Relaxed structures: TiNiAl2

A uniaxial stress strained TiNiAl2 along [001]. Positive strain is tensile. The atoms and the rest of the lattice relaxed, so that the only stress is the imposed one.

TiNiAl2 (I4/mmm), +1.5% uniaxial strain along [001], spin-polarized, relaxed in PBE:
{"group": "I4/mmm", "cell": {"a": 4.287, "c": 6.182}, "sites": [["Al", "4d", 0, 0.5, 0.25], ["Ni", "2b", 0, 0, 0.5], ["Ti", "2a", 0, 0, 0]]}

TiNiAl2 (I4/mmm), +3% uniaxial strain along [001], spin-polarized, relaxed in PBE:
{"group": "I4/mmm", "cell": {"a": 4.259, "c": 6.273}, "sites": [["Al", "4d", 0, 0.5, 0.25], ["Ni", "2b", 0, 0, 0.5], ["Ti", "2a", 0, 0, 0]]}

TiNiAl2 (I4/mmm), +4.5% uniaxial strain along [001], spin-polarized, relaxed in PBE:
{"group": "I4/mmm", "cell": {"a": 4.232, "c": 6.364}, "sites": [["Al", "4d", 0, 0.5, 0.25], ["Ni", "2b", 0, 0, 0.5], ["Ti", "2a", 0, 0, 0]]}

TiNiAl2 (I4/mmm), +4.5% uniaxial strain along [001], other dimensions held, spin-polarized, relaxed in PBE:
{"group": "I4/mmm", "cell": {"a": 4.319, "c": 6.364}, "sites": [["Al", "4d", 0, 0.5, 0.25], ["Ni", "2b", 0, 0, 0.5], ["Ti", "2a", 0, 0, 0]]}
